Relaxed structures: WB

A uniaxial stress strained WB along [010]. Positive strain is tensile. The atoms and the rest of the lattice relaxed, so that the only stress is the imposed one.

WB (Cmcm), relaxed in r2SCAN (our DFT code):
{"group": "Cmcm", "cell": {"a": 3.161, "b": 8.45, "c": 3.098}, "sites": [["B", "4c", 0, 0.4385, 0.75], ["W", "4c", 0, 0.1447, 0.75]]}

WB (Cmcm), relaxed in BEEF-vdW (VASP):
{"group": "Cmcm", "cell": {"a": 3.181, "b": 8.507, "c": 3.107}, "sites": [["B", "4c", 0, 0.4388, 0.75], ["W", "4c", 0, 0.1448, 0.75]]}

WB (Cmcm), relaxed in HSE06 (our DFT code):
{"group": "Cmcm", "cell": {"a": 3.154, "b": 8.429, "c": 3.091}, "sites": [["B", "4c", 0, 0.4387, 0.75], ["W", "4c", 0, 0.1447, 0.75]]}

WB (Cmcm), relaxed in HISS+SOC (our DFT code):
{"group": "Cmcm", "cell": {"a": 3.148, "b": 8.378, "c": 3.082}, "sites": [["B", "4c", 0, 0.4385, 0.75], ["W", "4c", 0, 0.1445, 0.75]]}

WB (Cmcm), -1.6% uniaxial strain along [010], relaxed in r2SCAN (our DFT code):
{"group": "Cmcm", "cell": {"a": 3.179, "b": 8.314, "c": 3.114}, "sites": [["B", "4c", 0, 0.4377, 0.75], ["W", "4c", 0, 0.1446, 0.75]]}

WB (Cmcm), -1.6% uniaxial strain along [010], relaxed in PBEsol (VASP):
{"group": "Cmcm", "cell": {"a": 3.171, "b": 8.309, "c": 3.105}, "sites": [["B", "4c", 0, 0.4376, 0.75], ["W", "4c", 0, 0.1448, 0.75]]}

WB (Cmcm), -1.6% uniaxial strain along [010], relaxed in BEEF-vdW (VASP):
{"group": "Cmcm", "cell": {"a": 3.2, "b": 8.371, "c": 3.123}, "sites": [["B", "4c", 0, 0.438, 0.75], ["W", "4c", 0, 0.1447, 0.75]]}

WB (Cmcm), -1.6% uniaxial strain along [010], relaxed in HSE06 (our DFT code):
{"group": "Cmcm", "cell": {"a": 3.171, "b": 8.294, "c": 3.108}, "sites": [["B", "4c", 0, 0.438, 0.75], ["W", "4c", 0, 0.1447, 0.75]]}

WB (Cmcm), -1.6% uniaxial strain along [010], relaxed in HISS+SOC (our DFT code):
{"group": "Cmcm", "cell": {"a": 3.164, "b": 8.244, "c": 3.099}, "sites": [["B", "4c", 0, 0.4377, 0.75], ["W", "4c", 0, 0.1445, 0.75]]}

WB (Cmcm), -0.8% uniaxial strain along [010], relaxed in r2SCAN (our DFT code):
{"group": "Cmcm", "cell": {"a": 3.17, "b": 8.382, "c": 3.106}, "sites": [["B", "4c", 0, 0.4381, 0.75], ["W", "4c", 0, 0.1447, 0.75]]}

WB (Cmcm), -0.8% uniaxial strain along [010], relaxed in PBEsol (VASP):
{"group": "Cmcm", "cell": {"a": 3.162, "b": 8.377, "c": 3.098}, "sites": [["B", "4c", 0, 0.438, 0.75], ["W", "4c", 0, 0.1448, 0.75]]}

WB (Cmcm), -0.8% uniaxial strain along [010], relaxed in BEEF-vdW (VASP):
{"group": "Cmcm", "cell": {"a": 3.19, "b": 8.439, "c": 3.115}, "sites": [["B", "4c", 0, 0.4384, 0.75], ["W", "4c", 0, 0.1447, 0.75]]}

WB (Cmcm), -0.8% uniaxial strain along [010], relaxed in HSE06 (our DFT code):
{"group": "Cmcm", "cell": {"a": 3.163, "b": 8.361, "c": 3.1}, "sites": [["B", "4c", 0, 0.4383, 0.75], ["W", "4c", 0, 0.1447, 0.75]]}

WB (Cmcm), -0.8% uniaxial strain along [010], relaxed in HISS+SOC (our DFT code):
{"group": "Cmcm", "cell": {"a": 3.155, "b": 8.311, "c": 3.092}, "sites": [["B", "4c", 0, 0.4381, 0.75], ["W", "4c", 0, 0.1445, 0.75]]}

WB (Cmcm), +0.8% uniaxial strain along [010], relaxed in r2SCAN (our DFT code):
{"group": "Cmcm", "cell": {"a": 3.153, "b": 8.517, "c": 3.09}, "sites": [["B", "4c", 0, 0.4389, 0.75], ["W", "4c", 0, 0.1447, 0.75]]}

WB (Cmcm), +0.8% uniaxial strain along [010], relaxed in PBEsol (VASP):
{"group": "Cmcm", "cell": {"a": 3.145, "b": 8.512, "c": 3.081}, "sites": [["B", "4c", 0, 0.4389, 0.75], ["W", "4c", 0, 0.1448, 0.75]]}

WB (Cmcm), +0.8% uniaxial strain along [010], relaxed in BEEF-vdW (VASP):
{"group": "Cmcm", "cell": {"a": 3.173, "b": 8.575, "c": 3.098}, "sites": [["B", "4c", 0, 0.4393, 0.75], ["W", "4c", 0, 0.1447, 0.75]]}

WB (Cmcm), +0.8% uniaxial strain along [010], relaxed in HSE06 (our DFT code):
{"group": "Cmcm", "cell": {"a": 3.146, "b": 8.496, "c": 3.084}, "sites": [["B", "4c", 0, 0.4391, 0.75], ["W", "4c", 0, 0.1447, 0.75]]}

WB (Cmcm), +0.8% uniaxial strain along [010], relaxed in HISS+SOC (our DFT code):
{"group": "Cmcm", "cell": {"a": 3.14, "b": 8.445, "c": 3.073}, "sites": [["B", "4c", 0, 0.4389, 0.75], ["W", "4c", 0, 0.1443, 0.75]]}

WB (Cmcm), +1.6% uniaxial strain along [010], relaxed in r2SCAN (our DFT code):
{"group": "Cmcm", "cell": {"a": 3.145, "b": 8.585, "c": 3.081}, "sites": [["B", "4c", 0, 0.4394, 0.75], ["W", "4c", 0, 0.1446, 0.75]]}

WB (Cmcm), +1.6% uniaxial strain along [010], relaxed in PBEsol (VASP):
{"group": "Cmcm", "cell": {"a": 3.137, "b": 8.579, "c": 3.072}, "sites": [["B", "4c", 0, 0.4394, 0.75], ["W", "4c", 0, 0.1447, 0.75]]}

WB (Cmcm), +1.6% uniaxial strain along [010], relaxed in BEEF-vdW (VASP):
{"group": "Cmcm", "cell": {"a": 3.165, "b": 8.643, "c": 3.089}, "sites": [["B", "4c", 0, 0.4397, 0.75], ["W", "4c", 0, 0.1446, 0.75]]}

WB (Cmcm), +1.6% uniaxial strain along [010], relaxed in HSE06 (our DFT code):
{"group": "Cmcm", "cell": {"a": 3.138, "b": 8.563, "c": 3.076}, "sites": [["B", "4c", 0, 0.4395, 0.75], ["W", "4c", 0, 0.1446, 0.75]]}

WB (Cmcm), +1.6% uniaxial strain along [010], relaxed in HISS+SOC (our DFT code):
{"group": "Cmcm", "cell": {"a": 3.132, "b": 8.512, "c": 3.065}, "sites": [["B", "4c", 0, 0.4393, 0.75], ["W", "4c", 0, 0.1442, 0.75]]}

WB (Cmcm), +1.6% uniaxial strain along [010], other dimensions held, relaxed in r2SCAN (our DFT code):
{"group": "Cmcm", "cell": {"a": 3.161, "b": 8.585, "c": 3.098}, "sites": [["B", "4c", 0, 0.4392, 0.75], ["W", "4c", 0, 0.1445, 0.75]]}

WB (Cmcm), +1.6% uniaxial strain along [010], other dimensions held, relaxed in PBEsol (VASP):
{"group": "Cmcm", "cell": {"a": 3.154, "b": 8.579, "c": 3.089}, "sites": [["B", "4c", 0, 0.4392, 0.75], ["W", "4c", 0, 0.1446, 0.75]]}

WB (Cmcm), +1.6% uniaxial strain along [010], other dimensions held, relaxed in BEEF-vdW (VASP):
{"group": "Cmcm", "cell": {"a": 3.181, "b": 8.643, "c": 3.107}, "sites": [["B", "4c", 0, 0.4396, 0.75], ["W", "4c", 0, 0.1445, 0.75]]}

WB (Cmcm), +1.6% uniaxial strain along [010], other dimensions held, relaxed in HSE06 (our DFT code):
{"group": "Cmcm", "cell": {"a": 3.154, "b": 8.563, "c": 3.092}, "sites": [["B", "4c", 0, 0.4393, 0.75], ["W", "4c", 0, 0.1445, 0.75]]}

WB (Cmcm), +1.6% uniaxial strain along [010], other dimensions held, relaxed in HISS+SOC (our DFT code):
{"group": "Cmcm", "cell": {"a": 3.148, "b": 8.512, "c": 3.082}, "sites": [["B", "4c", 0, 0.4391, 0.75], ["W", "4c", 0, 0.1441, 0.75]]}
